Computed properties of HfMn2Hg3 (P4/mmm)

This crystal was built from HfTi2Zn3 (P4/mmm) by replacing Ti by Mn, then replacing Zn by Hg.

How was it computed?
Our DFT code relaxed the cell in PBEsol, with our DFT code's soft PAW datasets, plane waves to 420 eV, Gaussian smearing of 0.1 eV. A copy was also relaxed with the hybrid HSE06 (our DFT code), the machine-learned potential MACE-MPA-0 and r2SCAN (our DFT code).

Computing times, on virtual CPUs of a shared AMD EPYC server
Method | k-points | One run
PBEsol (our DFT code) | 8×8×4 | 67 s on 2 CPUs
r2SCAN (our DFT code) | 8×8×4 | 80 s on 2 CPUs
HLE17 (VASP) | 8×8×4 | not given
HSE06 (our DFT code) | 8×8×4 | 2 min on 16 CPUs
HSE03 (our DFT code) | 8×8×4 | 1.9 min on 16 CPUs
MACE-MPA-0 | n/a | under 1 s on 1 CPU
PBEsol+DMFT (w2dynamics) | 12×12×4 | not given
One run is the wall time to compute the 12-atom cell from scratch, at fixed geometry with those k-points, plus any analysis of its bands, orbitals and charges, which differs between methods. DMFT's k-points and times are for primitive cells, which can have fewer atoms, and one run covers its bands and all the iterations of its loop.

The formation energy's elemental references include antiferromagnetic fcc Mn. HSE06 tends to make a metal's bands too wide and its moments too large, so a GGA is often nearer to measurement. The density of states is a broadened average over interpolated bands, and can be 20% or more from the value at the Fermi level itself. Bulk HfMn2Hg3 was computed with one antiparallel order, which can lower its symmetry. At its relaxed geometry under PBEsol, the parallel order ends about 60 meV per magnetic atom higher, and no other order was tried.

Where are the atoms?
The crystal is tetragonal, P4/mmm (No. 123), with a = 3.253 Å, c = 10.173 Å. Its sites are Mn 2g (0, 0, 0.3468); Hg 1d (1/2, 1/2, 1/2), 2h (1/2, 1/2, 0.1873); Hf 1a (0, 0, 0).

What is known of its stability?
At 0 K, PBEsol finds no imaginary vibration at the zone centre. In PBEsol it is unstable against its elements.

What does the calculation predict?
Method | Formation energy (eV/atom) | Volume per atom (Å³) | Bulk modulus (GPa) | Density of states within 0.4 eV of E_F (states/eV per atom)
PBEsol | 0.136 | 17.95 | n/a | 0.70
HSE06 | −0.072 | 19.73 | n/a | 0.46
MACE-MPA-0 | 0.183 | 19.14 | 92 | n/a
r2SCAN | −0.002 | 19.03 | n/a | 0.58

It has no band gap in PBEsol, and the states at the Fermi level are mainly Mn d and Hf d. It has none in HSE06 or HSE03 either. Dynamical mean-field theory (PBEsol+DMFT in w2dynamics; U = 6 eV and J = 0.76 eV on Mn d) describes the paramagnet at 600 K. Such results depend on U and J. The paramagnet is a metal whose carriers scatter strongly off the large moments of Mn, so no mass enhancement is given. It has unscreened d moments of up to 3.6 μB.